Relaxed structures: BaTiO3

Biaxial strain was applied to BaTiO3 in the (010) plane. Positive strain is tensile. The atoms and the rest of the lattice relaxed, so that the only stress is the imposed one.

BaTiO3 (Amm2), -1% biaxial strain in the (010) plane, relaxed in PBEsol (VASP):
{"group": "Amm2", "cell": {"a": 3.922, "b": 5.709, "c": 5.648}, "sites": [["Ba", "2a", 0, 0, 0.0024], ["O", "2a", 0, 0, 0.488], ["O", "4e", 0.5, 0.2449, 0.7369], ["Ti", "2b", 0.5, 0, 0.5157]]}

BaTiO3 (Amm2), +1% biaxial strain in the (010) plane, relaxed in PBEsol (VASP):
{"group": "Amm2", "cell": {"a": 4.002, "b": 5.66, "c": 5.762}, "sites": [["Ba", "2a", 0, 0, 0.9955], ["O", "2a", 0, 0, 0.5118], ["O", "4e", 0.5, 0.2448, 0.266], ["Ti", "2b", 0.5, 0, 0.4808]]}

BaTiO3 (Amm2), +2% biaxial strain in the (010) plane, relaxed in PBEsol (VASP):
{"group": "Amm2", "cell": {"a": 4.041, "b": 5.639, "c": 5.819}, "sites": [["Ba", "2a", 0, 0, 0.9942], ["O", "2a", 0, 0, 0.5117], ["O", "4e", 0.5, 0.2449, 0.2676], ["Ti", "2b", 0.5, 0, 0.4791]]}

BaTiO3 (Amm2), +2% biaxial strain in the (010) plane, other dimensions held, relaxed in PBEsol (VASP):
{"group": "Amm2", "cell": {"a": 4.041, "b": 5.683, "c": 5.819}, "sites": [["Ba", "2a", 0, 0, 0.9936], ["O", "2a", 0, 0, 0.5121], ["O", "4e", 0.5, 0.2439, 0.2681], ["Ti", "2b", 0.5, 0, 0.4781]]}
